InGa7Se8 (P3m1)

The starting structure is that of GaSe (P-6m2), with 1/8 of the Ga replaced by In in one ordered arrangement.

Structure relaxed by PBE+D3(BJ) in the program Quantum ESPRESSO. Also run on that structure: the hybrid HSE06@PBE (GPAW). Relaxed separately: the machine-learned potential MACE-MPA-0+D3(BJ).

Computing times, on virtual CPUs of a shared server
Method | k-points | One run
PBE+D3(BJ) (Quantum ESPRESSO) | 8×8×1 | not given
r2SCAN+D3(BJ) (GPAW) | 8×8×1 | 11 min on 8 CPUs
HSE06@PBE (GPAW) | 4×4×1 | 77 s on 4 CPUs
MACE-MPA-0+D3(BJ) | n/a | under 1 s on 1 CPU
One run is the wall time to compute the 16-atom cell from scratch, at fixed geometry with those k-points, plus any analysis of its bands, orbitals and charges, which differs between methods.

data_InGa7Se8
_symmetry_space_group_name_H-M 'P3m1'
_symmetry_Int_Tables_number 156
_cell_length_a 3.807
_cell_length_b 3.807
_cell_length_c 31.927
_cell_angle_alpha 90
_cell_angle_beta 90
_cell_angle_gamma 120
loop_
_atom_site_label
_atom_site_fract_x
_atom_site_fract_y
_atom_site_fract_z
Ga1 0.3333 0.6667 0.0443
Ga2 0.3333 0.6667 0.4612
Ga3 0 0 0.2143
Ga4 0 0 0.291
Ga5 0.3333 0.6667 0.538
Ga6 0 0 0.7081
Ga7 0 0 0.7848
Se1 0 0 0.4249
Se2 0 0 0.0808
Se3 0.6667 0.3333 0.3273
Se4 0.6667 0.3333 0.178
Se5 0 0 0.9179
Se6 0 0 0.5742
Se7 0.6667 0.3333 0.8211
Se8 0.6667 0.3333 0.6718
In1 0.3333 0.6667 0.9621

Property | PBE+D3(BJ) | HSE06@PBE | MACE-MPA-0+D3(BJ)
Band gap (eV) | 0.61 | 1.31 | n/a
Formation energy (eV/atom) | −0.538 | n/a | −0.580
Volume per atom (Å³) | 25.05 | n/a | 25.30
Bulk modulus (GPa) | n/a | n/a | 33

In PBE+D3(BJ) the gap is direct; the valence edge is mainly Se p.

At 0 K, MACE-MPA-0+D3(BJ) finds no imaginary vibration in a supercell of 64 atoms.